Relaxed structures: BaHfS3

In BaHfS3, every Hf atom was replaced by Ti, Zr or Sn. Each began in the structure of BaHfS3, and the atoms and the lattice relaxed within its symmetry.

BaTiS3 (P3m1), held on the lattice of BaHfS3, relaxed in PBEsol (VASP):
{"group": "P3m1", "cell": {"a": 4.433, "c": 7.176}, "sites": [["Ba", "1a", 0, 0, 0.1861], ["S", "1a", 0, 0, 0.7337], ["S", "1b", "1/3", "2/3", 0.4247], ["S", "1c", "2/3", "1/3", 0.916], ["Ti", "1b", "1/3", "2/3", 0.7395]]}
